Relaxed structures: Ta2W3

Films of Ta2W3 were cut with (0001), (11-20) or (10-11) faces. Each has the bulk's composition, and bare surfaces. Indices refer to the conventional cell of the ordered crystal (R-3m). On the cubic axes of the simpler crystal in which Ta and W aren't told apart, (0001) is of the type {111}, (11-20) is of the type {110} and (10-11) is of the type {411}. The in-plane lattice was held at the bulk's, and all atoms relaxed.

The (0001) surface of Ta2W3 (R-3m), 13.9 Å film, relaxed in r2SCAN:
15
Lattice="4.5255 0 0 -2.2628 3.9192 0 0 0 26.1099" pbc="T T F"
W 0 0 6.793
Ta 2.263 1.306 7.554
W 0 2.613 8.337
Ta 0 0 9.323
W 2.263 1.306 10.308
W 0 2.613 11.132
Ta 0 0 12.166
W 2.263 1.306 13.055
Ta 0 2.613 13.944
W 0 0 14.978
W 2.263 1.306 15.802
Ta 0 2.613 16.787
W 0 0 17.773
Ta 2.263 1.306 18.556
W 0 2.613 19.317

The (0001) surface of Ta2W3 (R-3m), 13.9 Å film, relaxed in PBEsol:
15
Lattice="4.5082 0 0 -2.2541 3.9042 0 0 0 26.1099" pbc="T T F"
W 0 0 6.838
Ta 2.254 1.301 7.581
W 0 2.603 8.366
Ta 0 0 9.359
W 2.254 1.301 10.321
W 0 2.603 11.151
Ta 0 0 12.168
W 2.254 1.301 13.055
Ta 0 2.603 13.942
W 0 0 14.959
W 2.254 1.301 15.789
Ta 0 2.603 16.751
W 0 0 17.744
Ta 2.254 1.301 18.529
W 0 2.603 19.272

The (11-20) surface of Ta2W3 (R-3m), 9.0 Å film, relaxed in r2SCAN:
20
Lattice="7.0176 -0.0159 0 -1.169 5.2346 0 0 0 19.7623" pbc="T T F"
Ta 0.38 1.518 6.495
W 2.924 2.609 6.547
Ta 5.469 3.7 6.495
W 4.736 0.579 6.587
W 1.113 4.64 6.587
W 0 0 8.735
Ta 2.549 1.066 8.749
W 5.18 2.053 8.734
W 0.668 3.166 8.734
Ta 3.3 4.152 8.749
W 4.762 0.541 11.028
Ta 0.375 1.543 11.013
W 2.924 2.609 11.027
Ta 5.473 3.676 11.013
W 1.087 4.678 11.028
W 0 0 13.215
W 5.206 2.015 13.175
W 0.642 3.204 13.175
Ta 2.544 1.091 13.267
Ta 3.304 4.128 13.267

The (11-20) surface of Ta2W3 (R-3m), 9.0 Å film, relaxed in PBEsol:
20
Lattice="6.9768 0 0 -1.1505 5.1988 0 0 0 19.7623" pbc="T T F"
Ta 0.378 1.517 6.51
Ta 5.448 3.682 6.51
W 4.714 0.576 6.6
W 2.913 2.599 6.567
W 1.112 4.622 6.6
W 0 0 8.741
W 5.153 2.055 8.741
W 0.673 3.144 8.741
Ta 2.538 1.062 8.756
Ta 3.288 4.136 8.756
W 4.737 0.545 11.022
Ta 0.375 1.537 11.006
W 2.913 2.599 11.021
Ta 5.452 3.662 11.006
W 1.09 4.654 11.022
W 0 0 13.196
W 5.176 2.023 13.163
W 0.65 3.176 13.163
Ta 2.535 1.082 13.253
Ta 3.291 4.117 13.253

The (10-11) surface of Ta2W3 (R-3m), 15.0 Å film, relaxed in r2SCAN:
20
Lattice="5.3635 0.0087 0 -1.9159 4.1 0 0 0 27.2681" pbc="T T F"
Ta 1.465 0.684 6.605
W 2.426 3.631 7.341
W 0.025 2.509 7.935
W 2.947 1.377 8.672
Ta 0.497 0.232 9.459
Ta 1.424 3.163 10.248
W 4.328 2.022 11.02
W 1.925 0.899 11.741
W 2.972 3.887 12.484
Ta 0.504 2.733 13.24
Ta 3.348 1.565 14.028
W 0.88 0.411 14.784
W 1.927 3.398 15.527
W -0.476 2.275 16.248
Ta 2.428 1.134 17.02
Ta 3.355 4.065 17.81
W 0.905 2.921 18.596
W 3.827 1.788 19.333
W 1.426 0.666 19.927
Ta 2.387 3.613 20.663

The (10-11) surface of Ta2W3 (R-3m), 15.0 Å film, relaxed in PBEsol:
20
Lattice="5.3246 0 0 -1.9085 4.0843 0 0 0 27.2681" pbc="T T F"
Ta 1.455 0.68 6.636
W 2.402 3.61 7.364
W 0.014 2.495 7.965
W 2.918 1.364 8.701
Ta 0.49 0.229 9.48
Ta 1.409 3.147 10.26
W 4.294 2.007 11.032
W 1.908 0.891 11.752
W 2.937 3.86 12.493
Ta 0.491 2.718 13.243
Ta 3.326 1.554 14.026
W 0.88 0.411 14.775
W 1.909 3.38 15.517
W -0.477 2.265 16.236
Ta 2.408 1.125 17.008
Ta 3.328 4.043 17.788
W 0.899 2.908 18.567
W 3.803 1.777 19.303
W 1.415 0.661 19.904
Ta 2.362 3.592 20.632
